Relaxed structures: CaMnO3

Films of CaMnO3 with (100) faces were cut to different thicknesses. Each has the bulk's composition, and bare surfaces. Indices refer to the conventional cell of the ordered crystal (Pnma). The in-plane lattice was held at the bulk's, and all atoms relaxed.

The (100) surface of CaMnO3 (Pnma), 5.4 Å film, spin-polarized, not the ground state, relaxed in PBE (Quantum ESPRESSO):
20
Lattice="7.4985 0 0 0 5.2861 0 0 0 17.9211" pbc="T T F"
O 3.888 1.116 6.658
O 7.36 1.116 6.658
Ca 1.875 0.14 7.251
O 5.624 2.955 7.601
O 1.875 2.409 7.734
Ca 5.624 5.273 7.727
Mn 3.817 2.43 7.791
Mn 7.431 2.43 7.791
O 0.227 4.28 8.52
O 3.522 4.28 8.52
O 3.976 1.637 9.401
O 7.271 1.637 9.401
Mn 0.068 5.073 10.13
Mn 3.682 5.073 10.13
Ca 1.875 2.63 10.194
O 5.624 5.052 10.187
O 1.875 0.312 10.32
Ca 5.624 2.783 10.671
O 0.138 3.759 11.263
O 3.611 3.759 11.263

The (100) surface of CaMnO3 (Pnma), 8.0 Å film, spin-polarized, not the ground state, relaxed in PBE (Quantum ESPRESSO):
30
Lattice="7.4985 0 0 0 5.2861 0 0 0 20.5976" pbc="T T F"
O 3.885 1.025 6.65
O 7.363 1.025 6.65
Ca 1.875 0.033 7.391
O 5.624 2.946 7.407
O 1.875 2.47 7.569
Mn 3.839 2.412 7.673
Mn 7.408 2.412 7.673
Ca 5.624 5.199 7.817
O 0.225 4.249 8.687
O 3.524 4.249 8.687
O 4.035 1.612 9.276
O 7.212 1.612 9.276
Ca 1.875 2.752 9.921
Mn 0 0 10.299
Mn 3.749 0 10.299
O 1.875 0.406 10.337
O 5.624 4.88 10.261
Ca 5.624 2.534 10.676
O 0.286 3.674 11.322
O 3.463 3.674 11.322
O 3.974 1.037 11.911
O 7.273 1.037 11.911
Ca 1.875 0.087 12.78
Mn 0.09 2.874 12.925
Mn 3.659 2.874 12.925
O 5.624 2.816 13.028
O 1.875 2.34 13.191
Ca 5.624 5.253 13.207
O 0.136 4.261 13.948
O 3.614 4.261 13.948

The (100) surface of CaMnO3 (Pnma), 10.7 Å film, spin-polarized, not the ground state, relaxed in PBE (Quantum ESPRESSO):
40
Lattice="7.4985 0 0 0 5.2861 0 0 0 23.2741" pbc="T T F"
O 3.872 1.053 6.633
O 7.376 1.053 6.633
Ca 1.875 0.079 7.383
O 5.624 2.962 7.416
O 1.875 2.495 7.594
Mn 3.831 2.428 7.678
Mn 7.416 2.428 7.678
Ca 5.624 5.237 7.761
O 0.225 4.26 8.665
O 3.524 4.26 8.665
O 4.026 1.623 9.263
O 7.222 1.623 9.263
Ca 1.875 2.739 10.013
O 5.624 4.903 10.175
Mn 0.005 5.224 10.239
Mn 3.745 5.224 10.239
O 1.875 0.405 10.282
Ca 5.624 2.618 10.646
O 0.29 3.767 11.377
O 3.459 3.767 11.377
O 4.039 1.123 11.897
O 7.208 1.123 11.897
Ca 1.875 5.262 12.628
Mn 3.754 2.581 13.035
Mn 7.494 2.581 13.035
O 5.624 3.048 12.993
O 1.875 2.26 13.099
Ca 5.624 0.096 13.261
O 0.277 4.266 14.011
O 3.472 4.266 14.011
O 3.974 1.617 14.609
O 7.273 1.617 14.609
Ca 1.875 2.594 15.513
Mn 0.082 5.071 15.596
Mn 3.667 5.071 15.596
O 5.624 5.138 15.68
O 1.875 0.319 15.858
Ca 5.624 2.722 15.891
O 0.123 3.696 16.641
O 3.627 3.696 16.641
